Relaxed structures: Cu2OCl2

The amount of S in Cu2OCl2 was varied, by putting it in place of one Cl atom in cells of 20 and 10 atoms. In each cell the atoms and the lattice relaxed.

S substituting for Cl in Cu2OCl2 (Fddd), 12.5% S, relaxed in r2SCAN (VASP):
20
Lattice="-0.0435 -4.6856 -4.9139 -0.0435 -4.6856 4.9139 -7.8046 -0.0758 0" pbc="T T T"
Cu -4.951 -5.86 -3.664
Cl -7.824 -4.76 -2.878
O -5.919 -7.085 -2.399
Cl -3.955 -4.672 -2.06
Cu -4.965 -8.244 -1.214
Cu -6.872 -5.926 -1.214
Cu -1.017 -3.537 -1.234
Cl -2.016 -7.047 -0.417
Cl -5.875 -2.4 -0.33
O -3.997 -9.374 -0.015
O -7.84 -4.796 -0.015
S -5.919 -7.085 0.334
Cl -1.973 -2.362 0.41
Cu -3.049 -8.17 1.217
Cu -0.983 -5.925 1.217
Cu -6.843 -3.624 1.25
Cl -3.97 -4.725 2.036
O -2.016 -7.047 2.443
Cl -7.838 -4.813 2.854
Cu -2.972 -5.872 3.679

S substituting for Cl in Cu2OCl2 (Fddd), 12.5% S, relaxed in PBEsol (VASP):
20
Lattice="-0.041 -4.7494 -4.8796 -0.041 -4.7494 4.8796 -7.6132 -0.0745 0" pbc="T T T"
Cu -4.829 -5.938 -3.635
Cl -7.591 -4.783 -2.856
O -5.771 -7.18 -2.386
Cl -3.864 -4.728 -2.051
Cu -6.693 -5.992 -1.211
Cu -0.982 -3.577 -1.225
Cl -1.965 -7.143 -0.409
Cl -5.73 -2.431 -0.314
O -3.899 -9.506 -0.013
O -7.644 -4.854 -0.013
S -5.771 -7.18 0.331
Cl -1.924 -2.393 0.402
Cu -2.997 -8.263 1.206
Cu -0.933 -6.023 1.206
Cu -6.673 -3.672 1.245
Cl -3.911 -4.828 2.024
O -1.965 -7.143 2.427
Cl -7.638 -4.883 2.828
Cu -2.907 -5.959 3.654
Cu -4.809 -3.619 3.668

S substituting for Cl in Cu2OCl2 (Fddd), 25% S, relaxed in r2SCAN (VASP) (doubtful):
10
Lattice="4.0624 4.6994 0 -3.8767 4.5421 0 3.9696 0.0787 4.915" pbc="T T T"
S 2.031 2.35 0.327
Cu -0.894 3.423 1.244
Cu 1.08 5.819 1.244
Cl 4.062 4.699 2.011
O 2.124 6.97 2.513
Cl 0.093 4.621 2.838
Cu 5.034 3.577 3.693
Cu 3.091 5.822 3.693
Cl 2.031 2.35 4.576
O 4.062 4.699 4.894

S substituting for Cl in Cu2OCl2 (Fddd), 25% S, relaxed in PBEsol (VASP):
10
Lattice="3.8805 4.8384 0 -3.7041 4.6773 0 3.7923 0.0806 4.863" pbc="T T T"
S 1.94 2.419 0.336
Cu -0.824 3.502 1.231
Cu 1 6.014 1.231
Cl 3.881 4.838 1.978
O 2.028 7.177 2.482
Cl 0.088 4.758 2.812
Cu 4.817 3.693 3.651
Cu 2.944 5.984 3.651
Cl 1.94 2.419 4.525
O 3.881 4.838 4.849
